Relaxed structures: Hf2NbN3

A uniaxial stress strained Hf2NbN3 along [001]. Positive strain is tensile. The atoms and the rest of the lattice relaxed, so that the only stress is the imposed one.

Hf2NbN3 (I4/mmm), unstable to distortion according to a learned potential, relaxed in r2SCAN (VASP):
{"group": "I4/mmm", "cell": {"a": 3.165, "c": 13.526}, "sites": [["Hf", "4e", 0, 0, 0.3412], ["N", "2b", 0, 0, 0.5], ["N", "4e", 0, 0, 0.1717], ["Nb", "2a", 0, 0, 0]]}

Hf2NbN3 (I4/mmm), unstable to distortion according to a learned potential, relaxed in PBEsol (VASP):
{"group": "I4/mmm", "cell": {"a": 3.149, "c": 13.405}, "sites": [["Hf", "4e", 0, 0, 0.3394], ["N", "2b", 0, 0, 0.5], ["N", "4e", 0, 0, 0.1702], ["Nb", "2a", 0, 0, 0]]}

Hf2NbN3 (I4/mmm), -2.4% uniaxial strain along [001], relaxed in r2SCAN (VASP):
{"group": "I4/mmm", "cell": {"a": 3.177, "c": 13.202}, "sites": [["Hf", "4e", 0, 0, 0.3394], ["N", "2b", 0, 0, 0.5], ["N", "4e", 0, 0, 0.1711], ["Nb", "2a", 0, 0, 0]]}

Hf2NbN3 (I4/mmm), -2.4% uniaxial strain along [001], relaxed in PBEsol (VASP):
{"group": "I4/mmm", "cell": {"a": 3.161, "c": 13.084}, "sites": [["Hf", "4e", 0, 0, 0.3379], ["N", "2b", 0, 0, 0.5], ["N", "4e", 0, 0, 0.1695], ["Nb", "2a", 0, 0, 0]]}

Hf2NbN3 (I4/mmm), -1.2% uniaxial strain along [001], relaxed in r2SCAN (VASP):
{"group": "I4/mmm", "cell": {"a": 3.171, "c": 13.364}, "sites": [["Hf", "4e", 0, 0, 0.3403], ["N", "2b", 0, 0, 0.5], ["N", "4e", 0, 0, 0.1714], ["Nb", "2a", 0, 0, 0]]}

Hf2NbN3 (I4/mmm), -1.2% uniaxial strain along [001], relaxed in PBEsol (VASP):
{"group": "I4/mmm", "cell": {"a": 3.155, "c": 13.244}, "sites": [["Hf", "4e", 0, 0, 0.3386], ["N", "2b", 0, 0, 0.5], ["N", "4e", 0, 0, 0.1699], ["Nb", "2a", 0, 0, 0]]}

Hf2NbN3 (I4/mmm), +1.2% uniaxial strain along [001], relaxed in r2SCAN (VASP):
{"group": "I4/mmm", "cell": {"a": 3.159, "c": 13.689}, "sites": [["Hf", "4e", 0, 0, 0.3422], ["N", "2b", 0, 0, 0.5], ["N", "4e", 0, 0, 0.1718], ["Nb", "2a", 0, 0, 0]]}

Hf2NbN3 (I4/mmm), +1.2% uniaxial strain along [001], relaxed in PBEsol (VASP):
{"group": "I4/mmm", "cell": {"a": 3.144, "c": 13.566}, "sites": [["Hf", "4e", 0, 0, 0.3405], ["N", "2b", 0, 0, 0.5], ["N", "4e", 0, 0, 0.1705], ["Nb", "2a", 0, 0, 0]]}

Hf2NbN3 (I4/mmm), +2.4% uniaxial strain along [001], relaxed in r2SCAN (VASP):
{"group": "I4/mmm", "cell": {"a": 3.153, "c": 13.851}, "sites": [["Hf", "4e", 0, 0, 0.3431], ["N", "2b", 0, 0, 0.5], ["N", "4e", 0, 0, 0.1718], ["Nb", "2a", 0, 0, 0]]}

Hf2NbN3 (I4/mmm), +2.4% uniaxial strain along [001], relaxed in PBEsol (VASP):
{"group": "I4/mmm", "cell": {"a": 3.139, "c": 13.727}, "sites": [["Hf", "4e", 0, 0, 0.3416], ["N", "2b", 0, 0, 0.5], ["N", "4e", 0, 0, 0.1707], ["Nb", "2a", 0, 0, 0]]}

Hf2NbN3 (I4/mmm), +2.4% uniaxial strain along [001], other dimensions held, relaxed in r2SCAN (VASP):
{"group": "I4/mmm", "cell": {"a": 3.165, "c": 13.851}, "sites": [["Hf", "4e", 0, 0, 0.343], ["N", "2b", 0, 0, 0.5], ["N", "4e", 0, 0, 0.1717], ["Nb", "2a", 0, 0, 0]]}

Hf2NbN3 (I4/mmm), +2.4% uniaxial strain along [001], other dimensions held, relaxed in PBEsol (VASP):
{"group": "I4/mmm", "cell": {"a": 3.149, "c": 13.727}, "sites": [["Hf", "4e", 0, 0, 0.3416], ["N", "2b", 0, 0, 0.5], ["N", "4e", 0, 0, 0.1706], ["Nb", "2a", 0, 0, 0]]}
